Relaxed structures from a DFT study of a vacancy on Hf's site in HfO2 (P21/c)

They can include metastable forms, forms that only their symmetry keeps from distorting, and reference structures, such as a clean host or a free molecule. Many lattices were held, and may come from another functional.

A supercell with the defect (23 Hf and 48 O atoms, charge -4), relaxed in r2SCAN:
71
Lattice="5.95 -5.1583 -5.2013 5.95 5.1583 -5.2013 9.3195 0 5.1823" pbc="T T T"
O 11.027 1.452 -7.766
O 11.593 -1.455 -7.635
O 8.378 0.805 -6.969
Hf 10.216 -0.194 -6.769
Hf 15.101 -0.206 -6.82
O 13.487 0.834 -6.725
Hf 12.331 2.318 -6.305
Hf 7.256 2.391 -6.269
Hf 7.304 -2.851 -6.178
O 14.09 -1.79 -6.02
O 9.014 -1.705 -6.049
O 9.023 3.391 -6.048
O 10.806 1.21 -5.257
O 15.89 1.27 -5.302
O 6.138 3.81 -5.234
O 11.328 -1.25 -5.076
O 16.36 -1.253 -5.087
O 6.207 -1.236 -5.089
O 8.001 -3.3 -4.377
O 7.989 1.743 -4.376
O 13.043 1.811 -4.292
Hf 9.674 -2.372 -4.15
Hf 4.708 -2.464 -4.106
Hf 14.826 -2.373 -4.117
Hf 9.721 2.827 -4.107
Hf 14.807 2.802 -4.137
Hf 6.837 0.215 -3.692
Hf 11.918 0.226 -3.678
Hf 17.002 0.218 -3.684
O 18.725 -0.82 -3.474
O 8.601 -0.786 -3.426
O 13.658 -0.833 -3.442
O 8.689 4.285 -3.406
O 10.369 -3.814 -2.71
O 5.279 1.277 -2.73
O 10.349 1.343 -2.688
O 15.416 1.344 -2.714
O 5.842 -1.317 -2.506
O 10.866 -1.314 -2.477
O 15.925 -1.348 -2.492
O 10.979 3.814 -2.501
O 12.659 -4.302 -1.788
O 2.515 0.822 -1.781
O 7.568 0.848 -1.773
O 12.657 0.853 -1.771
Hf 4.232 -0.246 -1.538
Hf 9.297 -0.208 -1.522
Hf 14.383 -0.236 -1.514
Hf 11.495 -2.805 -1.082
Hf 6.384 2.37 -1.085
Hf 11.505 2.395 -1.08
O 8.137 -1.722 -0.827
O 13.182 -1.693 -0.832
O 13.166 3.489 -0.824
O 14.891 -3.794 -0.266
O 4.847 1.24 -0.118
O 15.013 1.217 -0.12
O 9.942 1.252 -0.114
O 5.348 -1.237 0.091
O 10.438 -1.228 0.088
O 12.218 -3.42 0.814
O 7.139 1.732 0.847
O 12.263 1.742 0.812
Hf 14.02 2.867 1.062
Hf 5.974 0.206 1.54
Hf 11.122 0.216 1.494
O 12.832 -0.876 1.758
O 7.737 -0.813 1.771
O 9.552 1.298 2.44
O 10.047 -1.335 2.644
Hf 8.487 -0.201 3.7

A supercell with the defect (47 Hf and 96 O atoms, charge -4), relaxed in r2SCAN:
143
Lattice="-4.2297 10.3166 -5.1886 -4.2297 -10.3166 -5.1886 -6.8102 0 10.3962" pbc="T T T"
O -8.776 -1.467 -7.615
O -6.839 -4.32 -6.982
Hf -10.13 -0.195 -6.752
O -6.901 0.819 -6.678
Hf -8.017 -2.805 -6.292
Hf -8.032 2.329 -6.287
O -6.275 -1.796 -6.013
O -6.278 3.434 -6.013
O -4.627 -8.951 -5.438
O -4.478 -3.905 -5.299
O -4.462 1.263 -5.282
O -4.485 6.366 -5.297
O -9.586 1.235 -5.217
O -9.056 -1.25 -5.054
O -7.266 6.902 -4.367
O -7.275 -3.438 -4.349
O -7.337 1.82 -4.259
Hf -5.476 -7.614 -4.094
Hf -10.625 -2.354 -4.117
Hf -5.549 -2.36 -4.125
Hf -5.561 2.773 -4.121
Hf -5.491 8.014 -4.113
Hf -8.404 -4.963 -3.667
Hf -3.339 -4.934 -3.68
Hf -8.44 0.229 -3.661
Hf -3.351 0.208 -3.689
Hf -8.415 5.389 -3.681
Hf -3.339 5.363 -3.689
O -6.697 -6.036 -3.398
O -11.778 -0.841 -3.405
O -6.709 -0.831 -3.426
O -6.697 4.333 -3.423
O -9.985 -3.835 -2.707
O -4.912 -3.823 -2.707
O -10.011 1.338 -2.658
O -4.936 1.31 -2.708
O -4.906 6.417 -2.73
O -5.116 -8.857 -2.543
O -4.354 -6.447 -2.494
O -9.498 -1.336 -2.476
O -4.429 -1.332 -2.49
O -9.491 3.83 -2.483
O -4.42 3.793 -2.493
O -7.695 -4.329 -1.764
O -2.602 -4.283 -1.775
O -12.785 0.825 -1.76
O -2.635 0.854 -1.801
O -7.698 6 -1.766
O -7.725 0.817 -1.733
Hf -5.957 -5.391 -1.531
Hf -11.073 -0.228 -1.49
Hf -5.982 -0.214 -1.515
Hf -5.964 4.94 -1.53
Hf -8.869 -2.811 -1.075
Hf -3.766 -2.782 -1.067
Hf -8.876 2.366 -1.055
Hf -3.754 2.357 -1.075
Hf -8.84 7.534 -1.065
O -7.134 -6.893 -0.805
O -12.196 -1.778 -0.841
O -7.135 -1.757 -0.833
O -2.147 -1.648 -0.797
O -7.134 3.411 -0.832
O -2.098 3.475 -0.804
O -7.143 8.596 -0.798
O -10.395 -3.952 -0.112
O -5.343 -3.905 -0.109
O -10.429 1.238 -0.08
O -5.35 1.251 -0.112
O -10.423 6.416 -0.096
O -5.341 6.403 -0.117
O -9.924 -6.427 0.132
O -4.854 -6.388 0.11
O -9.912 -1.257 0.103
O -4.869 -1.239 0.113
O -9.902 3.923 0.109
O -4.853 3.915 0.112
O -8.127 -8.568 0.839
O -13.215 -3.455 0.818
O -8.134 -3.426 0.832
O -8.136 1.736 0.834
O -3.063 1.74 0.825
O -8.126 6.886 0.832
O -13.237 1.88 0.852
Hf -6.394 -7.52 1.094
Hf -6.411 -2.368 1.079
Hf -11.508 -2.342 1.105
Hf -11.558 2.774 1.08
Hf -6.41 2.789 1.075
Hf -9.302 -4.955 1.542
Hf -9.318 0.199 1.544
Hf -4.196 0.218 1.525
Hf -9.302 5.371 1.539
O -7.555 -5.984 1.774
O -12.522 -0.873 1.791
O -7.549 -0.83 1.761
O -2.506 -0.837 1.772
O -7.563 4.31 1.772
O -12.616 4.391 1.772
O -10.863 -3.837 2.505
O -5.755 -3.821 2.486
O -10.848 1.34 2.517
O -5.779 1.335 2.48
O -10.853 6.513 2.506
O -10.361 -6.501 2.73
O -10.228 -1.351 2.71
O -5.276 -1.339 2.703
O -10.352 3.84 2.736
O -5.271 3.819 2.712
O -10.329 8.997 2.662
O -8.552 -4.297 3.426
O -3.515 0.811 3.438
O -8.538 0.859 3.416
O -8.56 5.983 3.421
Hf -12.087 -0.2 3.586
Hf -11.926 -5.396 3.701
Hf -6.827 -5.368 3.684
Hf -6.828 -0.213 3.669
Hf -11.927 4.938 3.694
Hf -6.847 4.934 3.682
Hf -9.733 -2.77 4.119
Hf -9.736 2.349 4.129
Hf -4.615 2.353 4.115
Hf -9.748 7.561 4.139
Hf -9.714 -8.015 4.234
O -7.961 -6.881 4.338
O -7.98 -1.724 4.379
O -7.99 3.417 4.387
O -6.182 1.243 5.072
O -10.872 8.956 5.163
O -10.793 -6.375 5.314
O -10.799 -1.256 5.312
O -5.687 -1.244 5.289
O -10.777 3.891 5.317
O -8.989 -3.403 6.022
O -8.964 1.702 6.011
Hf -7.263 -2.348 6.279
Hf -7.248 2.778 6.295
Hf -5.053 0.215 6.71
O -8.435 -0.86 6.988
O -8.428 4.277 6.987
O -6.609 1.298 7.643
Hf -7.668 -0.202 8.911

A supercell with the defect (23 Hf and 48 O atoms, charge -4), relaxed in HSE06:
71
Lattice="5.9533 -5.1465 -5.1997 5.9533 5.1465 -5.1997 9.3196 0 5.1751" pbc="T T T"
O 11.032 1.445 -7.772
O 11.579 -1.459 -7.64
O 8.383 0.811 -6.993
Hf 10.211 -0.196 -6.781
Hf 15.105 -0.21 -6.833
O 13.512 0.859 -6.76
Hf 12.335 2.309 -6.314
Hf 7.255 2.38 -6.275
Hf 7.305 -2.848 -6.188
O 14.077 -1.77 -6.013
O 9.004 -1.687 -6.045
O 9.015 3.39 -6.046
O 10.816 1.202 -5.269
O 15.9 1.266 -5.314
O 6.126 3.79 -5.248
O 11.322 -1.255 -5.083
O 16.354 -1.257 -5.098
O 6.201 -1.242 -5.095
O 8.016 -3.312 -4.407
O 7.999 1.717 -4.404
O 13.053 1.787 -4.318
Hf 9.673 -2.37 -4.165
Hf 14.807 2.792 -4.152
Hf 14.824 -2.372 -4.132
Hf 9.721 2.812 -4.121
Hf 6.837 0.209 -3.7
Hf 11.919 0.22 -3.687
Hf 17.003 0.213 -3.697
O 18.716 -0.833 -3.477
O 13.648 -0.851 -3.438
O 8.59 -0.805 -3.421
O 8.679 4.243 -3.399
O 10.376 -3.812 -2.725
O 5.284 1.266 -2.743
O 10.357 1.332 -2.702
O 15.421 1.335 -2.73
O 5.833 -1.316 -2.513
O 10.858 -1.313 -2.485
O 15.917 -1.346 -2.506
O 10.973 3.804 -2.511
O 12.666 -4.282 -1.816
O 2.52 0.829 -1.806
O 7.577 0.861 -1.802
O 12.664 0.859 -1.796
Hf 4.227 -0.25 -1.551
Hf 9.294 -0.211 -1.536
Hf 14.381 -0.241 -1.529
Hf 11.496 -2.803 -1.094
Hf 6.381 2.36 -1.096
Hf 11.505 2.386 -1.092
O 8.124 -1.7 -0.821
O 13.174 -1.682 -0.831
O 13.153 3.492 -0.823
O 14.895 -3.785 -0.288
O 4.851 1.234 -0.133
O 9.947 1.247 -0.131
O 15.02 1.208 -0.137
O 5.335 -1.24 0.082
O 10.429 -1.232 0.076
O 12.225 -3.429 0.786
O 7.146 1.707 0.817
O 12.268 1.722 0.784
Hf 14.013 2.855 1.044
Hf 14.025 -2.464 1.058
Hf 5.972 0.2 1.528
Hf 11.12 0.21 1.48
O 12.823 -0.889 1.753
O 7.725 -0.83 1.773
O 9.555 1.288 2.42
O 10.037 -1.334 2.628
Hf 8.48 -0.206 3.681

A supercell with the defect (23 Hf and 48 O atoms, charge -4), relaxed in PBEsol:
71
Lattice="5.9388 -5.1564 -5.1834 5.9388 5.1564 -5.1834 9.2859 0 5.1461" pbc="T T T"
O 11 1.443 -7.751
O 11.576 -1.456 -7.633
O 8.355 0.784 -6.94
Hf 10.198 -0.205 -6.758
Hf 15.071 -0.216 -6.806
O 13.436 0.797 -6.682
Hf 12.294 2.306 -6.297
Hf 7.234 2.38 -6.257
Hf 7.28 -2.857 -6.172
O 8.998 -1.728 -6.057
O 9.005 3.373 -6.051
O 14.063 -1.821 -6.039
O 15.841 1.263 -5.298
O 10.767 1.207 -5.249
O 6.129 3.808 -5.228
O 11.299 -1.25 -5.087
O 16.315 -1.25 -5.106
O 6.197 -1.236 -5.094
O 7.965 -3.285 -4.357
O 7.959 1.759 -4.357
O 12.995 1.826 -4.279
Hf 9.649 -2.371 -4.153
Hf 14.787 -2.373 -4.128
Hf 9.7 2.832 -4.107
Hf 14.768 2.802 -4.146
Hf 6.814 0.216 -3.693
Hf 11.879 0.227 -3.686
Hf 16.95 0.218 -3.696
O 13.627 -0.819 -3.47
O 18.675 -0.813 -3.502
O 8.583 -0.772 -3.447
O 8.676 4.311 -3.429
O 10.332 -3.814 -2.709
O 5.257 1.276 -2.725
O 10.312 1.34 -2.69
O 15.367 1.342 -2.722
O 15.884 -1.354 -2.518
O 5.827 -1.326 -2.522
O 10.836 -1.321 -2.5
O 10.951 3.804 -2.52
O 12.612 -4.322 -1.79
O 2.499 0.802 -1.773
O 7.532 0.821 -1.768
O 12.611 0.832 -1.777
Hf 4.223 -0.256 -1.547
Hf 9.271 -0.219 -1.538
Hf 14.344 -0.244 -1.538
Hf 11.454 -2.813 -1.101
Hf 6.355 2.358 -1.098
Hf 11.462 2.382 -1.099
O 8.119 -1.748 -0.861
O 13.147 -1.711 -0.869
O 13.13 3.468 -0.861
O 14.84 -3.801 -0.286
O 4.821 1.232 -0.124
O 9.903 1.242 -0.127
O 14.959 1.212 -0.14
O 5.336 -1.241 0.065
O 10.408 -1.231 0.057
O 12.171 -3.407 0.8
O 7.101 1.748 0.839
O 12.214 1.75 0.794
Hf 13.987 -2.458 1.041
Hf 13.976 2.862 1.026
Hf 5.942 0.207 1.515
Hf 11.077 0.216 1.463
O 12.793 -0.866 1.71
O 7.716 -0.796 1.724
O 9.514 1.297 2.415
O 10.013 -1.341 2.602
Hf 8.457 -0.208 3.659
